Relaxed structures: Hf4AuZnN2

Films of Hf4AuZnN2 with (11-20) faces were cut to different thicknesses. Each has the bulk's composition, and bare surfaces. The in-plane lattice was held at the bulk's, and all atoms relaxed.

Hf4AuZnN2 (P-6m2), relaxed in PBEsol:
{"group": "P-6m2", "cell": {"a": 3.211, "c": 13.79}, "sites": [["Au", "1e", "2/3", "1/3", 0], ["Hf", "2g", 0, 0, 0.1619], ["Hf", "2i", "2/3", "1/3", 0.3404], ["N", "2h", "1/3", "2/3", 0.2514], ["Zn", "1b", 0, 0, 0.5]]}

The (11-20) surface of Hf4AuZnN2 (P-6m2), 4.8 Å film, relaxed in r2SCAN:
24
Lattice="13.8546 0 0 0 5.6015 0 0 0 16.2121" pbc="T T F"
Au 0 2.643 6.208
Hf 2.25 0.781 6.513
Hf 11.605 0.781 6.513
Hf 4.468 2.873 6.569
Hf 9.386 2.873 6.569
N 3.358 4.635 6.643
N 10.497 4.635 6.643
Zn 6.927 1.378 6.828
Au 0 0.102 8.106
N 3.313 1.814 8.106
N 10.542 1.814 8.106
Hf 1.992 3.673 8.106
Hf 11.862 3.673 8.106
Zn 6.927 3.807 8.106
Hf 4.689 5.568 8.106
Hf 9.165 5.568 8.106
Zn 6.927 1.378 9.384
Hf 4.468 2.873 9.643
Hf 9.386 2.873 9.643
N 3.358 4.635 9.57
N 10.497 4.635 9.57
Hf 2.25 0.781 9.699
Hf 11.605 0.781 9.699
Au 0 2.643 10.004

The (11-20) surface of Hf4AuZnN2 (P-6m2), 4.8 Å film, relaxed in PBEsol:
24
Lattice="13.7902 0 0 0 5.5617 0 0 0 16.2121" pbc="T T F"
Au 0 2.666 6.239
Hf 2.223 0.78 6.538
Hf 11.567 0.78 6.538
Hf 4.452 2.853 6.591
Hf 9.338 2.853 6.591
N 3.346 4.604 6.632
N 10.444 4.604 6.632
Zn 6.895 1.326 6.831
Au 0 0.094 8.106
N 3.303 1.794 8.106
N 10.487 1.794 8.106
Hf 1.994 3.637 8.106
Hf 11.797 3.637 8.106
Zn 6.895 3.793 8.106
Hf 4.648 5.531 8.106
Hf 9.142 5.531 8.106
Zn 6.895 1.326 9.381
Hf 4.452 2.853 9.622
Hf 9.338 2.853 9.622
N 3.346 4.604 9.58
N 10.444 4.604 9.58
Hf 2.223 0.78 9.674
Hf 11.567 0.78 9.674
Au 0 2.666 9.973

The (11-20) surface of Hf4AuZnN2 (P-6m2), 6.4 Å film, relaxed in r2SCAN:
32
Lattice="13.8546 0 0 0 5.6015 0 0 0 17.8181" pbc="T T F"
Au 0 2.69 6.271
Hf 2.307 0.751 6.446
Hf 11.548 0.751 6.446
Hf 4.496 2.878 6.549
Hf 9.358 2.878 6.549
N 3.401 4.622 6.643
N 10.453 4.622 6.643
Zn 6.927 1.533 7.635
Zn 6.927 4.012 7.568
Au 0 0.004 7.774
N 3.275 1.778 8.069
N 10.58 1.778 8.069
Hf 2.032 3.653 8.119
Hf 11.822 3.653 8.119
Hf 4.628 5.539 8.203
Hf 9.227 5.539 8.203
Hf 4.628 2.738 9.615
Hf 9.227 2.738 9.615
Hf 2.032 0.852 9.699
Hf 11.822 0.852 9.699
N 3.275 4.579 9.75
N 10.58 4.579 9.75
Au 0 2.805 10.045
Zn 6.927 4.333 10.183
Zn 6.927 1.211 10.25
N 3.401 1.821 11.175
N 10.453 1.821 11.175
Hf 4.496 0.077 11.27
Hf 9.358 0.077 11.27
Hf 2.307 3.551 11.372
Hf 11.548 3.551 11.372
Au 0 5.491 11.547

The (11-20) surface of Hf4AuZnN2 (P-6m2), 6.4 Å film, relaxed in PBEsol:
32
Lattice="13.7902 0 0 0 5.5617 0 0 0 17.8181" pbc="T T F"
Au 0 2.656 6.361
Hf 2.299 0.748 6.47
Hf 11.491 0.748 6.47
Hf 4.49 2.849 6.569
Hf 9.301 2.849 6.569
N 3.402 4.586 6.642
N 10.388 4.586 6.642
Zn 6.895 1.515 7.623
Zn 6.895 3.994 7.594
Au 0 5.557 7.772
N 3.286 1.772 8.074
N 10.504 1.772 8.074
Hf 2.049 3.632 8.133
Hf 11.741 3.632 8.133
Hf 4.607 5.507 8.204
Hf 9.184 5.507 8.204
Hf 4.607 2.726 9.614
Hf 9.184 2.726 9.614
Hf 2.049 0.851 9.685
Hf 11.741 0.851 9.685
N 3.286 4.553 9.744
N 10.504 4.553 9.744
Au 0 2.776 10.046
Zn 6.895 1.213 10.224
Zn 6.895 4.296 10.195
Hf 4.49 0.068 11.25
Hf 9.301 0.068 11.25
N 3.402 1.805 11.176
N 10.388 1.805 11.176
Hf 2.299 3.529 11.348
Hf 11.491 3.529 11.348
Au 0 5.437 11.457

The (11-20) surface of Hf4AuZnN2 (P-6m2), 8.0 Å film, relaxed in r2SCAN:
40
Lattice="13.8546 0 0 0 5.6015 0 0 0 19.4242" pbc="T T F"
Au 0 2.723 6.283
Hf 2.269 0.776 6.485
Hf 11.586 0.776 6.485
Hf 4.547 2.888 6.57
Hf 9.308 2.888 6.57
N 3.423 4.649 6.616
N 10.431 4.649 6.616
Zn 6.927 1.577 7.426
Au 0 0.059 7.968
N 3.346 1.843 8.049
N 10.509 1.843 8.049
Hf 2.081 3.686 8.096
Hf 11.774 3.686 8.096
Zn 6.927 3.942 8.11
Hf 4.655 5.573 8.11
Hf 9.2 5.573 8.11
Zn 6.927 0.546 9.712
Hf 2.237 0.902 9.712
Hf 11.618 0.902 9.712
Au 0 2.623 9.712
Hf 4.696 2.743 9.712
Hf 9.159 2.743 9.712
N 3.387 4.586 9.712
N 10.468 4.586 9.712
Hf 2.081 3.686 11.329
Hf 11.774 3.686 11.329
Zn 6.927 3.942 11.314
Hf 4.655 5.573 11.314
Hf 9.2 5.573 11.314
N 3.346 1.843 11.376
N 10.509 1.843 11.376
Au 0 0.059 11.456
Zn 6.927 1.577 11.998
N 3.423 4.649 12.808
N 10.431 4.649 12.808
Hf 2.269 0.776 12.939
Hf 11.586 0.776 12.939
Hf 4.547 2.888 12.854
Hf 9.308 2.888 12.854
Au 0 2.723 13.142

The (11-20) surface of Hf4AuZnN2 (P-6m2), 8.0 Å film, relaxed in PBEsol:
40
Lattice="13.7902 0 0 0 5.5617 0 0 0 19.4242" pbc="T T F"
Au 0 2.719 6.367
Hf 2.242 0.777 6.526
Hf 11.548 0.777 6.526
Hf 4.532 2.872 6.585
Hf 9.258 2.872 6.585
N 3.41 4.617 6.614
N 10.38 4.617 6.614
Zn 6.895 1.55 7.445
Au 0 0.046 8.022
N 3.356 1.828 8.059
N 10.434 1.828 8.059
Hf 2.096 3.66 8.112
Hf 11.694 3.66 8.112
Zn 6.895 3.915 8.083
Hf 4.632 5.533 8.112
Hf 9.159 5.533 8.112
Zn 6.895 0.518 9.712
Hf 2.245 0.898 9.712
Hf 11.545 0.898 9.712
Au 0 2.605 9.712
Hf 4.68 2.72 9.712
Hf 9.11 2.72 9.712
N 3.399 4.559 9.712
N 10.391 4.559 9.712
Hf 2.096 3.66 11.313
Hf 11.694 3.66 11.313
Zn 6.895 3.915 11.342
Hf 4.632 5.533 11.312
Hf 9.159 5.533 11.312
Au 0 0.046 11.402
N 3.356 1.828 11.366
N 10.434 1.828 11.366
Zn 6.895 1.55 11.979
Hf 4.532 2.872 12.839
Hf 9.258 2.872 12.839
N 3.41 4.617 12.811
N 10.38 4.617 12.811
Hf 2.242 0.777 12.899
Hf 11.548 0.777 12.899
Au 0 2.719 13.058
